Relaxed structures: HfTe2I2

In a sheet of HfTe2I2, every Hf atom was replaced by Y, Zr or La. Each began in the structure of HfTe2I2, and the atoms and the in-plane lattice relaxed within its symmetry.

A sheet of LaTe2I2, relaxed in r2SCAN (our DFT code):
10
Lattice="8.7846 -0.0837 0 -3.8789 7.3714 0 0 0 18.0284" pbc="T T F"
I 4.555 0.283 6.943
I 2.093 3.694 6.943
Te -3.814 7.249 6.876
Te -2.9 5.51 8.643
La 2.321 1.221 9.014
La 2.585 6.066 9.014
Te -0.979 1.861 9.385
I 2.813 3.594 11.085
I 0.351 7.005 11.085
Te -0.064 0.122 11.152

A sheet of LaTe2I2, relaxed in PBEsol (VASP):
10
Lattice="8.5367 -0.1227 0 -3.8035 7.2281 0 0 0 18.0284" pbc="T T F"
I 4.398 0.169 6.926
I 2.104 3.576 6.926
Te -3.709 7.049 6.905
Te -2.826 5.37 8.746
La 2.276 1.198 9.014
La 2.457 5.908 9.014
Te -0.978 1.858 9.282
Te -0.094 0.179 11.123
I 2.63 3.529 11.103
I 0.335 6.937 11.103

A sheet of LaTe2I2, held on the lattice of HfTe2I2, relaxed in r2SCAN (our DFT code):
10
Lattice="7.6668 -0.1703 0 -3.4654 6.5857 0 0 0 17.8023" pbc="T T F"
I 4.098 0.544 6.55
I 1.432 3.345 6.55
Te -3.414 6.488 6.717
Te -2.479 4.71 8.421
La 2.171 1.142 8.901
La 2.031 5.273 8.901
Te -0.987 1.875 9.381
Te -0.052 0.098 11.086
I 2.769 3.07 11.252
I 0.103 5.872 11.252

A sheet of LaTe2I2, held on the lattice of HfTe2I2, relaxed in PBEsol (VASP):
10
Lattice="7.5151 -0.1395 0 -3.3743 6.4124 0 0 0 17.8023" pbc="T T F"
I 4.021 0.557 6.545
I 1.405 3.274 6.545
Te -3.34 6.347 6.746
Te -2.398 4.558 8.446
La 2.152 1.132 8.901
La 1.989 5.141 8.901
Te -0.976 1.855 9.357
Te -0.034 0.065 11.056
I 2.736 2.999 11.258
I 0.12 5.716 11.258
